Tetragonal BaLiIn3 from first principles

BaLiIn3 was derived from BaZnIn3 (I-4m2) by replacing Zn by Li.

The DFT code relaxed the cell in PBEsol, with the DFT code's soft PAW datasets, plane waves to 420 eV, Gaussian smearing of 0.1 eV. A copy was also relaxed with the hybrid HSE06, the machine-learned potential MACE-MPA-0 and r2SCAN.

Computing times, on virtual CPUs of a shared Intel Xeon server
Method | k-points | One run
PBEsol | 8×8×8 | 1.7 min on 1 CPU
r2SCAN | 8×8×8 | 2.5 min on 1 CPU
HSE06 | 7×7×7 | 2.7 min on 6 CPUs
MACE-MPA-0 | n/a | under 1 s on 1 CPU
One run is the wall time to compute the 5-atom cell from scratch, at fixed geometry with those k-points, plus any analysis of its bands, orbitals and charges, which differs between methods.

HSE06 tends to make a metal's bands too wide and its moments too large, so a GGA is often nearer to measurement. The density of states is a broadened average over interpolated bands, and can be 20% or more from the value at the Fermi level itself.

data_BaLiIn3
_symmetry_space_group_name_H-M 'I-4m2'
_symmetry_Int_Tables_number 119
_cell_length_a 4.778
_cell_length_b 4.778
_cell_length_c 12.214
_cell_angle_alpha 90
_cell_angle_beta 90
_cell_angle_gamma 90
loop_
_atom_site_label
_atom_site_fract_x
_atom_site_fract_y
_atom_site_fract_z
Li1 0.5 0 0.25
In1 0 0.5 0.25
In2 0 0 0.3827
Ba1 0 0 0

Property | PBEsol | HSE06 | MACE-MPA-0 | r2SCAN
Formation energy (eV/atom) | −0.415 | −0.446 | −0.367 | −0.513
Volume per atom (Å³) | 27.88 | 29.01 | 29.21 | 28.96
Bulk modulus (GPa) | 36 | n/a | n/a | 35
Density of states at E_F (states/eV per atom) | 0.43 | 0.38 | n/a | 0.41
Shear modulus (GPa) | 24 | n/a | n/a | 25
Debye temperature from elasticity (K) | 220 | n/a | n/a | 225
Highest phonon at Γ (cm⁻¹) | 280 | 281 | 226 | 277

It has no band gap in PBEsol, and the states at the Fermi level are mainly In p. It has none in HSE06 either.

At 0 K, PBEsol finds no imaginary vibration at the zone centre, though MACE-MPA-0 finds a vibration that is very soft or unstable.